Pt4AuSn (P21/m)

The starting structure is a calculated one from the Alexandria database (agm003757503).

How was it computed?
r2SCAN: meta-GGA DFT (our DFT code), gave the structure
HSE06: hybrid DFT (our DFT code), at the r2SCAN geometry
PBEsol: plane-wave DFT (our DFT code), relaxed for itself
SevenNet-l3i5: machine-learned potential, relaxed for itself

Computing times, on virtual CPUs of a shared AMD EPYC server
Method | k-points | One run
r2SCAN (our DFT code) | 7×6×5 | 3 min on 1 CPU
r2SCAN (VASP) | 7×6×5 | not given
PBEsol (our DFT code) | 7×6×5 | 1.9 min on 1 CPU
rMS-RPBEl (VASP) | 7×6×5 | not given
r2SCAN+SOC (our DFT code) | 7×6×5 | 91 s on 4 CPUs
HSE06 (our DFT code) | 7×6×5 | 1.9 min on 12 CPUs
SevenNet-l3i5 | n/a | under 1 s on 1 CPU
One run is the wall time to compute the 12-atom cell from scratch, at fixed geometry with those k-points, plus any analysis of its bands, orbitals and charges, which differs between methods.

HSE06 tends to make a metal's bands too wide and its moments too large, so a GGA is often nearer to measurement. The density of states is a broadened average over interpolated bands, and can be 20% or more from the value at the Fermi level itself.

Where are the atoms?
{"space_group": "P21/m (No. 11)", "abc_angstrom": [4.85, 5.814, 6.97], "angles": [90, 92.94, 90], "sites": [["Sn", "2e", 0.1893, 0.25, 0.329], ["Pt", "2a", 0, 0, 0], ["Pt", "2e", 0.4943, 0.25, 0.0046], ["Pt", "4f", 0.3122, 0.0007, 0.6648], ["Au", "2e", 0.1871, 0.75, 0.3258]]}

What does the calculation predict?
Formation energy (eV/atom): r2SCAN gives −0.182, PBEsol gives −0.191, SevenNet-l3i5 gives −0.199
Volume per atom (Å³): r2SCAN gives 16.36, PBEsol gives 16.07, SevenNet-l3i5 gives 16.84
Bulk modulus (GPa): PBEsol gives 226, SevenNet-l3i5 gives 187
Density of states within 0.4 eV of E_F (states/eV per atom): r2SCAN gives 0.52, HSE06 gives 0.40, PBEsol gives 0.57
Shear modulus (GPa): PBEsol gives 48, SevenNet-l3i5 gives 34
Debye temperature from elasticity (K): PBEsol gives 214, SevenNet-l3i5 gives 182
Highest phonon at Γ (cm⁻¹): PBEsol gives 176, SevenNet-l3i5 gives 153

It has no band gap in r2SCAN, and the states at the Fermi level are mainly Pt d. It has none in HSE06 either.

What is known of its stability?
At 0 K, PBEsol finds no imaginary vibration at the zone centre.